Relaxed structures: BiVO4

In BiVO4, a fraction x of the V atoms was replaced by Nb. Every composition used one cell of 12 atoms with 2 of these sites, and the atoms and the lattice relaxed.

BiVO4 (I41/amd), relaxed in LDA+U (SIESTA):
{"group": "I4_1/amd", "origin": 2, "cell": {"a": 7.29, "c": 6.423}, "sites": [["Bi", "4b", 0, 0.25, 0.375], ["O", "16h", 0, 0.0688, 0.7043], ["V", "4a", 0, 0.25, 0.875]]}

Bi2NbVO8 (I-4m2), relaxed in LAK (VASP):
{"group": "I-4m2", "cell": {"a": 7.431, "c": 6.72}, "sites": [["Bi", "2a", 0, 0, 0], ["Bi", "2c", 0, 0.5, 0.25], ["Nb", "2d", 0, 0.5, 0.75], ["O", "8i", 0, 0.1812, 0.3364], ["O", "8i", 0, 0.3107, 0.9344], ["V", "2b", 0, 0, 0.5]]}

Bi2NbVO8 (I-4m2), relaxed in LDA+U (SIESTA):
{"group": "I-4m2", "cell": {"a": 7.359, "c": 6.582}, "sites": [["Bi", "2a", 0, 0, 0], ["Bi", "2c", 0, 0.5, 0.25], ["Nb", "2d", 0, 0.5, 0.75], ["O", "8i", 0, 0.1806, 0.3339], ["O", "8i", 0, 0.3118, 0.9344], ["V", "2b", 0, 0, 0.5]]}

BiNbO4 (I41/amd), relaxed in LDA+U (SIESTA):
{"group": "I4_1/amd", "origin": 2, "cell": {"a": 7.424, "c": 6.735}, "sites": [["Bi", "4b", 0, 0.25, 0.375], ["Nb", "4a", 0, 0.25, 0.875], ["O", "16h", 0, 0.0617, 0.6962]]}
